Relaxed structures: OsS2

Films of OsS2 with (001) faces were cut to different thicknesses. Each has the bulk's composition, and bare surfaces. The in-plane lattice was held at the bulk's, and all atoms relaxed.

The (001) surface of OsS2 (Pa-3), 5.6 Å film, relaxed in r2SCAN (VASP):
12
Lattice="5.6444 0 0 0 5.6444 0 0 0 17.1024" pbc="T T F"
S 4.969 0.689 6.511
S 3.498 3.511 6.511
Os 5.604 2.787 7.262
Os 2.862 5.609 7.262
S 2.164 2.169 7.759
S 0.658 4.991 7.759
S 4.987 2.169 9.343
S 3.48 4.991 9.343
Os 2.782 2.787 9.841
Os 0.04 5.609 9.841
S 2.146 0.689 10.591
S 0.676 3.511 10.591

The (001) surface of OsS2 (Pa-3), 5.6 Å film, relaxed in PBEsol (VASP):
12
Lattice="5.6083 0 0 0 5.6083 0 0 0 17.1024" pbc="T T F"
S 4.919 0.692 6.516
S 3.493 3.497 6.516
Os 5.566 2.772 7.27
Os 2.846 5.576 7.27
S 2.14 2.144 7.757
S 0.664 4.948 7.757
S 4.945 2.144 9.345
S 3.468 4.948 9.345
Os 2.762 2.772 9.832
Os 0.042 5.576 9.832
S 2.115 0.692 10.586
S 0.689 3.497 10.586

The (001) surface of OsS2 (Pa-3), 8.4 Å film, relaxed in r2SCAN (VASP):
18
Lattice="5.6444 0 0 0 5.6444 0 0 0 19.9067" pbc="T T F"
S 4.985 0.617 6.514
S 3.482 3.439 6.514
Os 5.6 2.718 7.234
Os 2.867 5.54 7.234
S 2.173 2.109 7.746
S 0.649 4.931 7.746
S 4.984 2.16 9.287
S 3.482 4.982 9.287
Os 0 0 9.953
Os 2.822 2.822 9.953
S 2.162 0.662 10.62
S 0.66 3.485 10.62
S 4.995 0.713 12.16
S 3.471 3.535 12.16
Os 2.778 0.104 12.672
Os 0.044 2.927 12.672
S 2.163 2.205 13.393
S 0.66 5.028 13.393

The (001) surface of OsS2 (Pa-3), 8.4 Å film, relaxed in PBEsol (VASP):
18
Lattice="5.6083 0 0 0 5.6083 0 0 0 19.9067" pbc="T T F"
S 4.939 0.626 6.53
S 3.474 3.43 6.53
Os 5.565 2.709 7.247
Os 2.847 5.514 7.247
S 2.154 2.094 7.763
S 0.65 4.898 7.763
S 4.947 2.142 9.289
S 3.466 4.946 9.289
Os 0 0 9.953
Os 2.804 2.804 9.953
S 2.142 0.662 10.618
S 0.662 3.466 10.618
S 4.958 0.71 12.143
S 3.454 3.514 12.143
Os 2.761 0.095 12.66
Os 0.043 2.899 12.66
S 2.135 2.178 13.376
S 0.67 4.982 13.376

The (001) surface of OsS2 (Pa-3), 11.2 Å film, relaxed in r2SCAN (VASP):
24
Lattice="5.6444 0 0 0 5.6444 0 0 0 22.7109" pbc="T T F"
S 4.984 0.655 6.508
S 3.483 3.477 6.508
Os 5.598 2.752 7.229
Os 2.869 5.574 7.229
S 2.172 2.146 7.732
S 0.65 4.968 7.732
S 4.991 2.197 9.286
S 3.475 5.019 9.286
Os 5.644 0.032 9.939
Os 2.823 2.854 9.939
S 2.168 0.685 10.609
S 0.655 3.507 10.609
S 4.99 0.685 12.102
S 3.477 3.507 12.102
Os 2.822 0.032 12.772
Os 0.001 2.854 12.772
S 2.169 2.197 13.425
S 0.653 5.019 13.425
S 4.994 2.146 14.979
S 3.473 4.968 14.979
Os 2.776 2.752 15.482
Os 0.046 5.574 15.482
S 2.161 0.655 16.202
S 0.661 3.477 16.202

The (001) surface of OsS2 (Pa-3), 11.2 Å film, relaxed in PBEsol (VASP):
24
Lattice="5.6083 0 0 0 5.6083 0 0 0 22.7109" pbc="T T F"
S 4.938 0.66 6.534
S 3.475 3.464 6.534
Os 5.563 2.739 7.25
Os 2.849 5.543 7.25
S 2.152 2.127 7.759
S 0.652 4.931 7.759
S 4.952 2.175 9.296
S 3.461 4.979 9.296
Os 0.001 0.028 9.945
Os 2.803 2.833 9.945
S 2.15 0.682 10.619
S 0.654 3.487 10.619
S 4.954 0.682 12.092
S 3.458 3.487 12.092
Os 2.805 0.028 12.766
Os 5.607 2.833 12.766
S 2.148 2.175 13.414
S 0.657 4.979 13.414
S 4.956 2.127 14.952
S 3.456 4.931 14.952
Os 2.759 2.739 15.461
Os 0.045 5.543 15.461
S 2.134 0.66 16.177
S 0.67 3.464 16.177
